Relaxed structures: W2MoS3Se3

The amount of I in a sheet of W2MoS3Se3 was varied, by putting it in place of one Se atom (site 3 of 3) in cells of 27 and 18 atoms. In each cell the atoms and the in-plane lattice relaxed.

I substituting for Se (site 3 of 3) in a sheet of W2MoS3Se3, 11.1% I, spin-polarized, relaxed in PBE (VASP):
27
Lattice="-4.9044 8.4674 0 -4.9044 -8.4674 0 0 0 16.4227" pbc="T T F"
Se -8.174 -0.954 6.459
Se -4.896 -0.977 6.483
Se -1.643 -0.977 6.483
S -4.932 -6.575 6.591
S -6.511 1.892 6.591
S -3.27 1.901 6.63
S -6.523 -3.775 6.689
S -3.27 -3.779 6.748
S -4.92 4.693 6.689
W -4.909 -8.419 8.144
W -6.534 0.048 8.144
Mo -8.174 2.728 8.117
W -4.921 -2.831 8.239
W -3.27 0.04 8.172
Mo -4.905 2.795 8.19
Mo -1.634 2.795 8.19
W -6.522 5.637 8.239
W -3.27 5.625 8.191
S -4.895 -6.596 9.702
S -6.548 1.871 9.702
S -3.27 1.877 9.724
Se -8.174 -0.902 9.845
Se -6.576 -3.798 9.918
Se -4.925 -0.873 9.872
Se -1.614 -0.873 9.872
Se -4.868 4.67 9.918
I -3.27 -3.708 10.35

I substituting for Se (site 3 of 3) in a sheet of W2MoS3Se3, 16.7% I, spin-polarized, relaxed in PBE (VASP):
18
Lattice="1.6376 8.4663 0 -6.5485 -0.0004 0 0 0 16.4227" pbc="T T F"
Se -3.271 7.511 6.457
Se -0.002 7.509 6.456
S -3.273 1.914 6.61
S -0.002 1.902 6.615
S -4.911 4.675 6.734
S -1.636 4.704 6.669
W -3.272 0.053 8.142
W -0.003 0.038 8.151
Mo -4.916 2.741 8.179
Mo -1.635 2.808 8.183
W -3.248 5.645 8.194
W -0.024 5.643 8.193
S -0.018 1.85 9.721
S -3.259 1.857 9.718
Se -1.636 4.683 9.902
Se -3.263 7.581 9.855
Se -0.01 7.579 9.855
I -4.909 4.683 10.294
